Relaxed structures: SnGeO2

In SnGeO2, one Sn atom in 8 was replaced by Al or In. All runs used one cell of 32 atoms, in which the atoms and the lattice relaxed.

SnGeO2 (P4/nmm), relaxed in SCAN+rVV10 (VASP):
{"group": "P4/nmm", "origin": 2, "cell": {"a": 3.681, "c": 9.058}, "sites": [["Ge", "2c", 0.25, 0.25, 0.8912], ["O", "2a", 0.25, 0.75, 0], ["O", "2b", 0.25, 0.75, 0.5], ["Sn", "2c", 0.25, 0.25, 0.3683]]}

SnGeO2 (P4/nmm), relaxed in LDA (CP2K):
{"group": "P4/nmm", "origin": 2, "cell": {"a": 3.66, "c": 8.906}, "sites": [["Ge", "2c", 0.25, 0.25, 0.8907], ["O", "2a", 0.25, 0.75, 0], ["O", "2b", 0.25, 0.75, 0.5], ["Sn", "2c", 0.25, 0.25, 0.3671]]}

Al substituting for Sn in SnGeO2 (P4/nmm), 1 in 8, spin-polarized, relaxed in r2SCAN+rVV10 (our DFT code):
{"group": "I4mm", "cell": {"a": 7.316, "c": 18.087}, "sites": [["Al", "2a", 0, 0, 0.3371], ["Ge", "2a", 0, 0, 0.0699], ["Ge", "2a", 0, 0, 0.572], ["Ge", "4b", 0, 0.5, 0.0707], ["Ge", "8c", 0.247, 0.247, 0.1801], ["O", "8d", 0, 0.2414, 0.3721], ["O", "8d", 0, 0.2489, 0.1244], ["O", "8d", 0, 0.2515, 0.6251], ["O", "8d", 0, 0.2524, 0.8736], ["Sn", "2a", 0, 0, 0.8072], ["Sn", "4b", 0, 0.5, 0.3066], ["Sn", "8c", 0.2495, 0.2495, 0.9394]]}

Al substituting for Sn in SnGeO2 (P4/nmm), 1 in 8, spin-polarized, relaxed in rVV10 (our DFT code):
{"group": "I4mm", "cell": {"a": 7.515, "c": 18.697}, "sites": [["Al", "2a", 0, 0, 0.3422], ["Ge", "2a", 0, 0, 0.0706], ["Ge", "2a", 0, 0, 0.5726], ["Ge", "4b", 0, 0.5, 0.0713], ["Ge", "8c", 0.2472, 0.2472, 0.179], ["O", "8d", 0, 0.239, 0.372], ["O", "8d", 0, 0.249, 0.1243], ["O", "8d", 0, 0.2513, 0.6252], ["O", "8d", 0, 0.2531, 0.8735], ["Sn", "2a", 0, 0, 0.808], ["Sn", "4b", 0, 0.5, 0.3071], ["Sn", "8c", 0.2485, 0.2485, 0.9385]]}

Al substituting for Sn in SnGeO2 (P4/nmm), 1 in 8, spin-polarized, relaxed in SCAN+rVV10 (VASP):
{"group": "I4mm", "cell": {"a": 7.322, "c": 18.056}, "sites": [["Al", "2a", 0, 0, 0.3382], ["Ge", "2a", 0, 0, 0.069], ["Ge", "2a", 0, 0, 0.5703], ["Ge", "4b", 0, 0.5, 0.0697], ["Ge", "8c", 0.2478, 0.2478, 0.1796], ["O", "8d", 0, 0.2409, 0.3728], ["O", "8d", 0, 0.2493, 0.1237], ["O", "8d", 0, 0.251, 0.6241], ["O", "8d", 0, 0.2527, 0.8745], ["Sn", "2a", 0, 0, 0.8077], ["Sn", "4b", 0, 0.5, 0.3069], ["Sn", "8c", 0.2496, 0.2496, 0.9408]]}

Al substituting for Sn in SnGeO2 (P4/nmm), 1 in 8, spin-polarized, relaxed in LDA (CP2K):
{"group": "I4mm", "cell": {"a": 7.281, "c": 17.666}, "sites": [["Al", "2a", 0, 0, 0.3399], ["Ge", "2a", 0, 0, 0.0686], ["Ge", "2a", 0, 0, 0.5702], ["Ge", "4b", 0, 0.5, 0.0691], ["Ge", "8c", 0.248, 0.248, 0.1808], ["O", "8d", 0, 0.2411, 0.3725], ["O", "8d", 0, 0.2492, 0.1242], ["O", "8d", 0, 0.2509, 0.6248], ["O", "8d", 0, 0.2526, 0.8735], ["Sn", "2a", 0, 0, 0.8053], ["Sn", "4b", 0, 0.5, 0.3048], ["Sn", "8c", 0.2482, 0.2482, 0.9412]]}

In substituting for Sn in SnGeO2 (P4/nmm), 1 in 8, spin-polarized, relaxed in r2SCAN+rVV10 (our DFT code):
{"group": "I4mm", "cell": {"a": 7.337, "c": 18.159}, "sites": [["Ge", "2a", 0, 0, 0.069], ["Ge", "2a", 0, 0, 0.5731], ["Ge", "4b", 0, 0.5, 0.0708], ["Ge", "8c", 0.2462, 0.2462, 0.1799], ["In", "2a", 0, 0, 0.3082], ["O", "8d", 0, 0.2483, 0.8741], ["O", "8d", 0, 0.2489, 0.1242], ["O", "8d", 0, 0.2516, 0.6268], ["O", "8d", 0, 0.2539, 0.3756], ["Sn", "2a", 0, 0, 0.8091], ["Sn", "4b", 0, 0.5, 0.3099], ["Sn", "8c", 0.2493, 0.2493, 0.4392]]}

In substituting for Sn in SnGeO2 (P4/nmm), 1 in 8, spin-polarized, relaxed in rVV10 (our DFT code):
{"group": "I4mm", "cell": {"a": 7.542, "c": 18.839}, "sites": [["Ge", "2a", 0, 0, 0.0702], ["Ge", "2a", 0, 0, 0.5742], ["Ge", "4b", 0, 0.5, 0.072], ["Ge", "8c", 0.2462, 0.2462, 0.1787], ["In", "2a", 0, 0, 0.3105], ["O", "8d", 0, 0.2482, 0.874], ["O", "8d", 0, 0.2488, 0.1241], ["O", "8d", 0, 0.2516, 0.6267], ["O", "8d", 0, 0.254, 0.3758], ["Sn", "2a", 0, 0, 0.8102], ["Sn", "4b", 0, 0.5, 0.3112], ["Sn", "8c", 0.2496, 0.2496, 0.4378]]}

In substituting for Sn in SnGeO2 (P4/nmm), 1 in 8, spin-polarized, relaxed in SCAN+rVV10 (VASP):
{"group": "I4mm", "cell": {"a": 7.348, "c": 18.105}, "sites": [["Ge", "2a", 0, 0, 0.069], ["Ge", "2a", 0, 0, 0.571], ["Ge", "4b", 0, 0.5, 0.07], ["Ge", "8c", 0.248, 0.248, 0.1795], ["In", "2a", 0, 0, 0.3098], ["O", "8d", 0, 0.2482, 0.8746], ["O", "8d", 0, 0.2497, 0.124], ["O", "8d", 0, 0.2507, 0.6256], ["O", "8d", 0, 0.2543, 0.3764], ["Sn", "2a", 0, 0, 0.809], ["Sn", "4b", 0, 0.5, 0.3097], ["Sn", "8c", 0.2498, 0.2498, 0.4404]]}

In substituting for Sn in SnGeO2 (P4/nmm), 1 in 8, spin-polarized, relaxed in LDA (CP2K) (doubtful):
{"group": "I4mm", "cell": {"a": 7.303, "c": 17.784}, "sites": [["Ge", "2a", 0, 0, 0.0682], ["Ge", "2a", 0, 0, 0.5721], ["Ge", "4b", 0, 0.5, 0.0699], ["Ge", "8c", 0.2463, 0.2463, 0.1805], ["In", "2a", 0, 0, 0.3058], ["O", "8d", 0, 0.248, 0.8742], ["O", "8d", 0, 0.2492, 0.1241], ["O", "8d", 0, 0.2513, 0.6263], ["O", "8d", 0, 0.2542, 0.3762], ["Sn", "2a", 0, 0, 0.8081], ["Sn", "4b", 0, 0.5, 0.3093], ["Sn", "8c", 0.2491, 0.2491, 0.4405]]}
